Computed properties of ScHgGaO4 (R3m)

The starting structure is that of InGaZnO4 (R3m), with Zn replaced by Hg and In replaced by Sc.

Quantum ESPRESSO relaxed the cell in PBEsol, with GBRV 1.5 ultrasoft PBEsol pseudopotentials, cutoffs of 50 Ry for the orbitals and 400 Ry for the density, and Gaussian smearing of 0.02 eV. That geometry also served for the hybrid HSE06 (VASP). A copy was also relaxed with the machine-learned potential SevenNet-0.

Computing times, on virtual CPUs of a shared server
Method | k-points | One run
PBEsol (Quantum ESPRESSO) | 8×8×8 | 99 s on 4 CPUs
HSE06 (VASP) | 5×5×5 | not given
SevenNet-0 | n/a | under 1 s on 1 CPU
One run is the wall time to compute the 7-atom cell from scratch, at fixed geometry with those k-points, plus any analysis of its bands, orbitals and charges, which differs between methods.

Spin-orbit coupling is left out of the properties listed below, though the crystal holds Hg.

The crystal is trigonal, R3m (No. 160, hexagonal axes), with a = 3.328 Å, c = 27.294 Å. Its sites are O 3a (0, 0, 0.6931), 3a (0, 0, 0.2906), 3a (0, 0, 0.8919), 3a (0, 0, 0.1485); Sc 3a (0, 0, 0.9874); Ga 3a (0, 0, 0.2177); Hg 3a (0, 0, 0.7708). Sc has 7 O at 2.09 to 2.61 Å; Ga has 5 O at 1.89 to 1.99 Å; Hg has 4 O at 2.12 to 2.27 Å.

At 0 K, PBEsol finds no imaginary vibration at the zone centre, though SevenNet-0 finds a vibration that is very soft or unstable.

Property | PBEsol | HSE06 | SevenNet-0
Band gap (eV) | 0.94 | 2.32 | n/a
Formation energy (eV/atom) | −2.021 | n/a | −1.968
Volume per atom (Å³) | 12.47 | n/a | 13.01
Harmonic-mean electron mass (m_e) | 0.297 | n/a | n/a
Highest TO phonon at Γ (cm⁻¹) | 636 | n/a | 600

In PBEsol the gap is direct; the valence edge is mainly O p.